Relaxed structures: Cu8Al15NiO32

A second Ni atom was put on Al sites at different distances from the first, in Ni-doped CuAl2O4. All runs used one cell of 56 atoms, in which the atoms and the lattice relaxed.

Cu8Al15NiO32 (R-3m), spin-polarized, relaxed in r2SCAN:
{"group": "R-3m", "cell": {"a": 11.401, "c": 14.046}, "sites": [["Al", "9e", 0, 0.5, 0], ["Al", "18g", 0, 0.2503, 0.5], ["Al", "18h", 0.0836, 0.1672, 0.1664], ["Cu", "6c", 0, 0, 0.3713], ["Cu", "18h", 0.0018, 0.5009, 0.3749], ["Ni", "3a", 0, 0, 0], ["O", "6c", 0, 0, 0.2364], ["O", "18h", 0.0007, 0.5003, 0.766], ["O", "18h", 0.0735, 0.1471, 0.9117], ["O", "18h", 0.094, 0.188, 0.4206], ["O", "36i", 0.017, 0.2568, 0.2449]]}

Cu8Al15NiO32 (R-3m), spin-polarized, relaxed in PBEsol:
{"group": "R-3m", "cell": {"a": 11.424, "c": 13.987}, "sites": [["Al", "9e", 0, 0.5, 0], ["Al", "18g", 0, 0.2501, 0.5], ["Al", "18h", 0.0836, 0.1673, "1/6"], ["Cu", "6c", 0, 0, 0.3746], ["Cu", "18h", 0.0004, 0.5002, 0.6255], ["Ni", "3a", 0, 0, 0], ["O", "6c", 0, 0, 0.2347], ["O", "18h", 0.0003, 0.5002, 0.7643], ["O", "18h", 0.0739, 0.1478, 0.9129], ["O", "18h", 0.0929, 0.1858, 0.4212], ["O", "36i", 0.0183, 0.2587, 0.2449]]}

Cu4Al7NiO16 (Cmm2), close pair, spin-polarized, relaxed in r2SCAN (doubtful):
{"group": "Cmm2", "cell": {"a": 11.412, "b": 11.633, "c": 7.925}, "sites": [["Al", "4d", 0.1243, 0.5, 0.6253], ["Al", "4d", 0.1253, 0, 0.626], ["Al", "4e", 0, 0.3759, 0.8756], ["Al", "8f", 0.1253, 0.2498, 0.1244], ["Al", "8f", 0.2498, 0.1247, 0.3746], ["Cu", "2a", 0, 0, 0.2456], ["Cu", "2b", 0, 0.5, 0.2417], ["Cu", "4c", 0.25, 0.25, 0.74], ["Cu", "4d", 0.25, 0, 0.0073], ["Cu", "4e", 0, 0.2496, 0.5035], ["Ni", "4e", 0, 0.1261, 0.8752], ["O", "4d", 0.1092, 0, 0.8673], ["O", "4d", 0.1101, 0.5, 0.8683], ["O", "4d", 0.1383, 0, 0.3879], ["O", "4d", 0.1422, 0.5, 0.3833], ["O", "4e", 0, 0.1082, 0.637], ["O", "4e", 0, 0.1418, 0.1136], ["O", "4e", 0, 0.357, 0.1153], ["O", "4e", 0, 0.3924, 0.639], ["O", "8f", 0.11, 0.251, 0.884], ["O", "8f", 0.1401, 0.2495, 0.3632], ["O", "8f", 0.2498, 0.3926, 0.6152], ["O", "8f", 0.25, 0.1423, 0.1345]]}

Cu4Al7NiO16 (Cmm2), close pair, spin-polarized, relaxed in PBEsol:
{"group": "Cmm2", "cell": {"a": 11.41, "b": 11.444, "c": 8.065}, "sites": [["Al", "4d", 0.1251, 0.5, 0.6249], ["Al", "4d", 0.1258, 0, 0.6244], ["Al", "4e", 0, 0.3758, 0.8746], ["Al", "8f", 0.1255, 0.2503, 0.1254], ["Al", "8f", 0.2498, 0.125, 0.3749], ["Cu", "2a", 0, 0, 0.2462], ["Cu", "2b", 0, 0.5, 0.2495], ["Cu", "4c", 0.25, 0.25, 0.7497], ["Cu", "4d", 0.2487, 0, 0.0004], ["Cu", "4e", 0, 0.25, 0.5018], ["Ni", "4e", 0, 0.1255, 0.8755], ["O", "4d", 0.1102, 0, 0.8636], ["O", "4d", 0.1114, 0.5, 0.8618], ["O", "4d", 0.1379, 0, 0.3894], ["O", "4d", 0.1397, 0.5, 0.3886], ["O", "4e", 0, 0.1104, 0.6404], ["O", "4e", 0, 0.1394, 0.1104], ["O", "4e", 0, 0.3602, 0.1098], ["O", "4e", 0, 0.3895, 0.6399], ["O", "8f", 0.111, 0.2496, 0.8879], ["O", "8f", 0.1388, 0.2496, 0.3607], ["O", "8f", 0.2495, 0.1103, 0.6116], ["O", "8f", 0.25, 0.1397, 0.138]]}

Cu4Al7NiO16 (C2221), middle pair, spin-polarized, relaxed in r2SCAN (doubtful):
{"group": "C222_1", "cell": {"a": 11.56, "b": 11.683, "c": 7.774}, "sites": [["Al", "4a", 0.1246, 0.5, 0], ["Al", "4b", 0, 0.1238, 0.75], ["Al", "4b", 0, 0.3745, 0.25], ["Al", "8c", 0.125, 0.2506, 0.9991], ["Al", "8c", 0.2498, 0.3752, 0.2483], ["Cu", "8c", 0.1247, 0.3747, 0.6322], ["Cu", "8c", 0.1248, 0.1247, 0.3673], ["Ni", "4a", 0.1254, 0, 0], ["O", "8c", 0.0166, 0.3747, 0.0053], ["O", "8c", 0.0173, 0.1264, 0.9926], ["O", "8c", 0.1244, 0.4814, 0.2428], ["O", "8c", 0.1248, 0.232, 0.7548], ["O", "8c", 0.1249, 0.2682, 0.2428], ["O", "8c", 0.1255, 0.019, 0.7489], ["O", "8c", 0.2323, 0.3749, 0.0055], ["O", "8c", 0.2331, 0.1266, 0.9921]]}

Cu4Al7NiO16 (C2221), middle pair, spin-polarized, relaxed in PBEsol:
{"group": "C222_1", "cell": {"a": 11.414, "b": 11.42, "c": 8.079}, "sites": [["Al", "4a", 0.1248, 0.5, 0.5], ["Al", "4a", 0.1251, 0, 0.5], ["Al", "4b", 0, 0.1251, 0.25], ["Al", "8c", 0.1249, 0.2495, 0.4996], ["Al", "8c", 0.2497, 0.1251, 0.2506], ["Cu", "8c", 0.1245, 0.3755, 0.1239], ["Cu", "8c", 0.1248, 0.1253, 0.8755], ["Ni", "4b", 0, 0.3751, 0.75], ["O", "8c", 0.0135, 0.3752, 0.5149], ["O", "8c", 0.0143, 0.1252, 0.4852], ["O", "8c", 0.1239, 0.4865, 0.736], ["O", "8c", 0.1245, 0.2641, 0.7365], ["O", "8c", 0.1255, 0.2367, 0.2644], ["O", "8c", 0.126, 0.0142, 0.2639], ["O", "8c", 0.2348, 0.3754, 0.5144], ["O", "8c", 0.2358, 0.1255, 0.4862]]}

Cu4Al7NiO16 (P2/m), far pair, spin-polarized, relaxed in r2SCAN (doubtful):
{"group": "P2/m", "cell": {"a": 5.725, "b": 5.657, "c": 8.135, "beta": 90.83}, "sites": [["Al", "1a", 0, 0, 0], ["Al", "1f", 0, 0.5, 0.5], ["Al", "1h", 0.5, 0.5, 0.5], ["Al", "4o", 0.2497, 0.2491, 0.2492], ["Cu", "2m", 0.2454, 0, 0.6246], ["Cu", "2n", 0.2528, 0.5, 0.8705], ["Ni", "1d", 0.5, 0, 0], ["O", "2m", 0.0308, 0, 0.2321], ["O", "2m", 0.4722, 0, 0.2354], ["O", "2n", 0.0255, 0.5, 0.2644], ["O", "2n", 0.4679, 0.5, 0.2683], ["O", "4o", 0.2471, 0.2256, 0.0145], ["O", "4o", 0.2491, 0.2752, 0.4843]]}

Cu4Al7NiO16 (P2/m), far pair, spin-polarized, relaxed in PBEsol:
{"group": "P2/m", "cell": {"a": 5.713, "b": 5.706, "c": 8.076, "beta": 90.01}, "sites": [["Al", "1d", 0.5, 0, 0], ["Al", "1f", 0, 0.5, 0.5], ["Al", "1h", 0.5, 0.5, 0.5], ["Al", "4o", 0.2497, 0.251, 0.2503], ["Cu", "2m", 0.2513, 0, 0.6265], ["Cu", "2n", 0.2475, 0.5, 0.8744], ["Ni", "1a", 0, 0, 0], ["O", "2m", 0.0266, 0, 0.235], ["O", "2m", 0.4694, 0, 0.2342], ["O", "2n", 0.0293, 0.5, 0.2644], ["O", "2n", 0.4711, 0.5, 0.2623], ["O", "4o", 0.2499, 0.2224, 0.0131], ["O", "4o", 0.25, 0.2775, 0.4854]]}
